Relaxed structures: TaWSi

In TaWSi, a fraction x of the Si atoms was replaced by Ge. Every composition used one cell of 9 atoms with 3 of these sites, and the atoms and the lattice relaxed.

TaWSi (P-62m), relaxed in r2SCAN-L (VASP):
{"group": "P-62m", "cell": {"a": 6.935, "c": 3.322}, "sites": [["Si", "1a", 0, 0, 0], ["Si", "2d", "1/3", "2/3", 0.5], ["Ta", "3f", 0, 0.4001, 0], ["W", "3g", 0, 0.7407, 0.5]]}

Ta3W3Si2Ge (P-62m), relaxed in PBEsol (GPAW):
{"group": "P-62m", "cell": {"a": 6.956, "c": 3.313}, "sites": [["Ge", "1a", 0, 0, 0], ["Si", "2d", "1/3", "2/3", 0.5], ["Ta", "3f", 0, 0.4025, 0], ["W", "3g", 0, 0.7343, 0.5]]}

Ta3W3Si2Ge (P-62m), relaxed in r2SCAN-L (VASP):
{"group": "P-62m", "cell": {"a": 6.982, "c": 3.343}, "sites": [["Ge", "1a", 0, 0, 0], ["Si", "2d", "1/3", "2/3", 0.5], ["Ta", "3f", 0, 0.4036, 0], ["W", "3g", 0, 0.7341, 0.5]]}

Ta3W3SiGe2 (P-6), relaxed in PBEsol (GPAW):
{"group": "P-6", "cell": {"a": 6.999, "c": 3.312}, "sites": [["Ge", "1a", 0, 0, 0], ["Ge", "1d", "1/3", "2/3", 0.5], ["Si", "1f", "2/3", "1/3", 0.5], ["Ta", "3j", 0.4059, 0.011, 0], ["W", "3k", 0.2669, 0.2626, 0.5]]}

Ta3W3SiGe2 (P-6), relaxed in r2SCAN-L (VASP):
{"group": "P-6", "cell": {"a": 7.03, "c": 3.345}, "sites": [["Ge", "1a", 0, 0, 0], ["Ge", "1d", "1/3", "2/3", 0.5], ["Si", "1f", "2/3", "1/3", 0.5], ["Ta", "3j", 0.4085, 0.0148, 0], ["W", "3k", 0.2675, 0.2627, 0.5]]}

TaWGe (P-62m), relaxed in r2SCAN-L (VASP):
{"group": "P-62m", "cell": {"a": 7.085, "c": 3.331}, "sites": [["Ge", "1a", 0, 0, 0], ["Ge", "2d", "1/3", "2/3", 0.5], ["Ta", "3f", 0, 0.3976, 0], ["W", "3g", 0, 0.7365, 0.5]]}
